Relaxed structures from a DFT study of SiGe (F-43m) with N on 1.56% of the Ge sites (3.7×10²⁰ cm⁻³); ordered alloy, periodic array of neutral dopants, at the undoped r2SCAN lattice

They can include metastable forms, forms that only their symmetry keeps from distorting, and reference structures, such as a clean host or a free molecule. Many lattices were held, and may come from another functional.

A doped cell (63 Ge, 1 N and 64 Si atoms, net moment 1 μB), relaxed in r2SCAN on the undoped crystal's lattice:
128
Lattice="0 11.0936 11.0936 11.0936 0 11.0936 11.0936 11.0936 0" pbc="T T T"
Ge 2.814 2.814 0.027
Si 9.862 9.862 1.017
Si 4.199 4.199 1.415
Si 6.961 6.961 1.385
Si 1.486 1.486 1.486
Ge 2.814 0.027 2.814
Ge 0.027 2.814 2.814
Ge 5.573 2.79 2.79
Ge 2.79 5.573 2.79
Ge 8.335 5.564 2.77
Ge 5.564 8.335 2.77
Si 9.723 6.993 4.108
Si 6.993 9.723 4.108
Si 12.48 9.723 4.136
Si 9.723 12.48 4.136
Si 4.199 1.415 4.199
Si 1.415 4.199 4.199
Si 6.961 4.177 4.177
Si 4.177 6.961 4.177
Ge 11.09 5.545 5.545
Ge 8.328 8.328 5.537
Ge 5.545 11.09 5.545
Ge 11.097 11.097 5.539
Ge 2.79 2.79 5.573
Ge 8.335 2.77 5.564
Ge 5.553 5.553 5.553
Ge 2.77 8.335 5.564
Si 6.937 6.937 6.937
Si 12.477 6.93 6.93
Si 9.711 9.711 6.93
Si 15.239 9.703 6.917
Si 6.93 12.477 6.93
Si 12.482 12.482 6.932
Si 9.703 15.239 6.917
Si 6.961 1.385 6.961
Si 9.723 4.108 6.993
Si 4.177 4.177 6.961
Si 1.385 6.961 6.961
Si 4.108 9.723 6.993
Ge 5.564 2.77 8.335
Ge 8.328 5.537 8.328
Ge 2.77 5.564 8.335
Ge 5.537 8.328 8.328
Ge 11.093 8.319 8.319
Ge 8.319 11.093 8.319
Ge 13.866 11.091 8.316
Ge 11.091 13.866 8.316
Si 6.993 4.108 9.723
Si 12.48 4.136 9.723
Si 9.711 6.93 9.711
Si 15.239 6.917 9.703
Si 4.108 6.993 9.723
Si 6.93 9.711 9.711
Si 12.48 9.705 9.705
Si 17.996 9.676 9.676
Si 4.136 12.48 9.723
Si 9.705 12.48 9.705
Si 15.255 12.475 9.705
Si 6.917 15.239 9.703
Si 12.475 15.255 9.705
Si 9.676 17.996 9.676
Si 9.862 1.017 9.862
Si 1.017 9.862 9.862
Ge 5.545 5.545 11.09
Ge 11.097 5.539 11.097
Ge 8.319 8.319 11.093
Ge 13.866 8.316 11.091
Ge 5.539 11.097 11.097
Ge 11.091 11.091 11.091
Ge 16.643 11.083 11.083
Ge 19.523 13.737 11.102
Ge 8.316 13.866 11.091
Ge 13.864 13.864 11.088
Ge 11.083 16.643 11.083
Ge 13.737 19.523 11.102
Si 9.723 4.136 12.48
Si 6.93 6.93 12.477
Si 12.482 6.932 12.482
Si 4.136 9.723 12.48
Si 9.705 9.705 12.48
Si 15.255 9.705 12.475
Si 6.932 12.482 12.482
Si 12.478 12.478 12.478
Si 18.024 12.476 12.476
Si 9.705 15.255 12.475
Si 15.25 15.25 12.475
Si 12.476 18.024 12.476
Ge 19.523 11.102 13.737
Ge 11.102 19.523 13.737
Ge 19.411 16.62 13.849
Ge 16.62 19.411 13.849
Ge 11.091 8.316 13.866
Ge 8.316 11.091 13.866
Ge 13.864 11.088 13.864
Ge 11.088 13.864 13.864
Ge 16.636 13.861 13.861
Ge 13.861 16.636 13.861
Si 9.703 6.917 15.239
Si 6.917 9.703 15.239
Si 18.022 15.244 15.244
Si 15.244 18.022 15.244
Si 12.475 9.705 15.255
Si 9.705 12.475 15.255
Si 15.25 12.475 15.25
Si 12.475 15.25 15.25
Ge 11.083 11.083 16.643
Ge 19.411 13.849 16.62
Ge 13.861 13.861 16.636
Ge 16.628 16.628 16.628
Ge 13.849 19.411 16.62
Ge 19.39 19.39 16.607
Ge 22.184 16.664 16.664
Ge 16.664 22.184 16.664
Si 9.676 9.676 17.996
Si 12.476 12.476 18.024
Si 15.244 15.244 18.022
Si 18.011 18.011 18.011
Ge 16.62 13.849 19.411
Ge 13.849 16.62 19.411
Ge 19.39 16.607 19.39
Ge 16.607 19.39 19.39
Ge 22.146 19.425 19.425
Ge 19.425 22.146 19.425
Ge 13.737 11.102 19.523
Ge 11.102 13.737 19.523
N 21.831 21.831 21.831
Ge 19.425 19.425 22.146
Ge 16.664 16.664 22.184

A doped cell (63 Ge, 1 N and 64 Si atoms), relaxed in r2SCAN on the undoped crystal's lattice:
128
Lattice="0 11.0936 11.0936 11.0936 0 11.0936 11.0936 11.0936 0" pbc="T T T"
N 0 0 0
Ge 5.547 5.547 0.003
Si 1.183 1.183 1.183
Si 9.911 9.911 1.183
Si 4.126 4.126 1.384
Si 6.968 6.968 1.384
Ge 5.541 2.771 2.771
Ge 2.771 5.541 2.771
Ge 8.323 5.553 2.771
Ge 5.553 8.323 2.771
Si 4.126 1.384 4.126
Si 1.384 4.126 4.126
Si 9.709 6.968 4.126
Si 6.968 9.709 4.126
Si 6.933 4.161 4.161
Si 4.161 6.933 4.161
Si 12.482 9.705 4.155
Si 9.705 12.482 4.155
Ge 5.547 0.003 5.547
Ge 2.771 2.771 5.541
Ge 0.003 5.547 5.547
Ge 5.547 5.547 5.547
Ge 11.091 5.547 5.547
Ge 8.323 8.323 5.541
Ge 5.547 11.091 5.547
Ge 11.094 11.094 5.541
Ge 8.323 2.771 5.553
Ge 2.771 8.323 5.553
Si 4.161 4.161 6.933
Si 6.933 6.933 6.933
Si 12.48 6.932 6.932
Si 9.708 9.708 6.932
Si 15.255 9.707 6.932
Si 6.932 12.48 6.932
Si 12.479 12.479 6.932
Si 9.707 15.255 6.932
Si 6.968 1.384 6.968
Si 9.709 4.126 6.968
Si 1.384 6.968 6.968
Si 4.126 9.709 6.968
Ge 5.553 2.771 8.323
Ge 8.323 5.541 8.323
Ge 2.771 5.553 8.323
Ge 5.541 8.323 8.323
Ge 11.094 8.32 8.32
Ge 8.32 11.094 8.32
Ge 13.867 11.094 8.32
Ge 11.094 13.867 8.32
Si 6.968 4.126 9.709
Si 12.482 4.155 9.705
Si 9.708 6.932 9.708
Si 15.255 6.932 9.707
Si 4.126 6.968 9.709
Si 6.932 9.708 9.708
Si 12.48 9.707 9.707
Si 18.032 9.705 9.705
Si 4.155 12.482 9.705
Si 9.707 12.48 9.707
Si 15.256 12.479 9.708
Si 6.932 15.255 9.707
Si 12.479 15.256 9.708
Si 9.705 18.032 9.705
Si 9.911 1.183 9.911
Si 1.183 9.911 9.911
Ge 5.547 5.547 11.091
Ge 11.094 5.541 11.094
Ge 8.32 8.32 11.094
Ge 13.867 8.32 11.094
Ge 5.541 11.094 11.094
Ge 11.094 11.094 11.094
Ge 16.646 11.094 11.094
Ge 19.485 13.796 11.1
Ge 8.32 13.867 11.094
Ge 13.867 13.867 11.094
Ge 11.094 16.646 11.094
Ge 13.796 19.485 11.1
Si 9.705 4.155 12.482
Si 6.932 6.932 12.48
Si 12.479 6.932 12.479
Si 4.155 9.705 12.482
Si 9.707 9.707 12.48
Si 15.256 9.708 12.479
Si 6.932 12.479 12.479
Si 12.48 12.48 12.48
Si 18.032 12.482 12.482
Si 9.708 15.256 12.479
Si 15.255 15.255 12.48
Si 12.482 18.032 12.482
Ge 19.485 11.1 13.796
Ge 22.181 13.796 13.796
Ge 11.1 19.485 13.796
Ge 13.796 22.181 13.796
Ge 11.094 8.32 13.867
Ge 8.32 11.094 13.867
Ge 13.867 11.094 13.867
Ge 11.094 13.867 13.867
Ge 16.642 13.868 13.868
Ge 13.868 16.642 13.868
Ge 19.413 16.639 13.868
Ge 16.639 19.413 13.868
Si 9.707 6.932 15.255
Si 6.932 9.707 15.255
Si 12.479 9.708 15.256
Si 9.708 12.479 15.256
Si 15.255 12.48 15.255
Si 12.48 15.255 15.255
Si 18.027 15.254 15.254
Si 15.254 18.027 15.254
Ge 11.094 11.094 16.646
Ge 13.868 13.868 16.642
Ge 19.413 13.868 16.639
Ge 16.64 16.64 16.64
Ge 13.868 19.413 16.639
Ge 19.413 19.413 16.642
Si 9.705 9.705 18.032
Si 12.482 12.482 18.032
Si 15.254 15.254 18.027
Si 18.027 18.027 18.027
Ge 16.639 13.868 19.413
Ge 13.868 16.639 19.413
Ge 19.413 16.642 19.413
Ge 16.642 19.413 19.413
Ge 13.796 11.1 19.485
Ge 11.1 13.796 19.485
Ge 22.181 19.485 19.485
Ge 19.485 22.181 19.485
Ge 13.796 13.796 22.181
Ge 19.485 19.485 22.181
